Orthorhombic ZrHfMo2Si4 from first principles

This crystal was built from ZrTiV2Si4 (Pmm2; itself made from TiSi by substitution) by replacing V by Mo, then replacing Ti by Hf.

How was it computed?
r2SCAN: meta-GGA DFT (our DFT code), gave the structure
PBE: plane-wave DFT (our DFT code), relaxed for itself
PET-OMat-S: machine-learned potential, relaxed for itself
RPBE: plane-wave DFT (VASP), at the r2SCAN geometry

Computing times, on virtual CPUs of a shared Intel Xeon (Granite Rapids) server
Method | k-points | One run
r2SCAN (our DFT code) | 11×5×8 | 2.6 min on 2 CPUs
r2SCAN (VASP) | 11×5×8 | not given
PBE (our DFT code) | 11×5×8 | 2 min on 1 CPU
RPBE (VASP) | 11×5×8 | not given
PET-OMat-S | n/a | under 1 s on 1 CPU
One run is the wall time to compute the 8-atom cell from scratch, at fixed geometry with those k-points, plus any analysis of its bands, orbitals and charges, which differs between methods.

A machine-learned potential finds that this structure, once disturbed, distorts and gains at least 164 meV per atom. The density of states is a broadened average over interpolated bands, and can be 20% or more from the value at the Fermi level itself.

Where are the atoms?
data_ZrHfMo2Si4
_symmetry_space_group_name_H-M 'Pmm2'
_symmetry_Int_Tables_number 25
_cell_length_a 3.562
_cell_length_b 7.311
_cell_length_c 5.032
_cell_angle_alpha 90
_cell_angle_beta 90
_cell_angle_gamma 90
loop_
_atom_site_label
_atom_site_fract_x
_atom_site_fract_y
_atom_site_fract_z
Si1 0 0.244 0.4759
Si2 0.5 0.2569 0.1263
Hf1 0.5 0.5 0.6371
Mo1 0 0.5 0.1203
Mo2 0.5 0 0.4793
Zr1 0 0 0.9649

What does the calculation predict?
Formation energy (eV/atom): r2SCAN gives −0.350, PBE gives −0.346, PET-OMat-S gives −0.361
Volume per atom (Å³): r2SCAN gives 16.38, PBE gives 16.53, PET-OMat-S gives 16.40
Density of states at E_F (states/eV per atom): r2SCAN gives 0.49, PBE gives 0.57, RPBE gives 0.55

It has no band gap in r2SCAN.

What is known of its stability?
At 0 K, PET-OMat-S finds it unstable against strain.